Crystal record: B6N5Sb (P-6m2)

B6N5Sb was modelled from B6N5P (P-6m2; itself made from BN by substitution) by replacing P by Sb.

Structure relaxed by r2SCAN+D3(BJ) in the program VASP.

Computing times, on virtual CPUs of a shared Intel Xeon server
Method | k-points | One run
r2SCAN+D3(BJ) (VASP) | 13×13×2 | not given
r2SCAN+D3(BJ) (GPAW) | 13×13×2 | 20 min on 8 CPUs
r2SCAN+rVV10 (VASP) | 13×13×2 | not given
One run is the wall time to compute the 12-atom cell from scratch, at fixed geometry with those k-points, plus any analysis of its bands, orbitals and charges, which differs between methods.

A machine-learned potential finds that this structure, once disturbed, distorts and gains at least 1640 meV per atom. The density of states is a broadened average over interpolated bands, and can be 20% or more from the value at the Fermi level itself.

The crystal is hexagonal, P-6m2 (No. 187), with a = 2.841 Å, c = 19.942 Å. Its sites are B 2i (2/3, 1/3, 0.1665), 2i (2/3, 1/3, 0.3311), 1e (2/3, 1/3, 0), 1f (2/3, 1/3, 1/2); N 2h (1/3, 2/3, 0.3315), 2g (0, 0, 0.1667), 1c (1/3, 2/3, 0); Sb 1b (0, 0, 1/2).

Formation energy (eV/atom): r2SCAN+D3(BJ) gives 0.680
Volume per atom (Å³): r2SCAN+D3(BJ) gives 11.62
Density of states within 0.4 eV of E_F (states/eV per atom): r2SCAN+D3(BJ) gives 0.09

It has no band gap in r2SCAN+D3(BJ), and the states at the Fermi level are mainly B p and Sb p. The tight-binding model GFN1-xTB has no result, as it failed a test of convergence.

In r2SCAN+D3(BJ) it is unstable against its elements.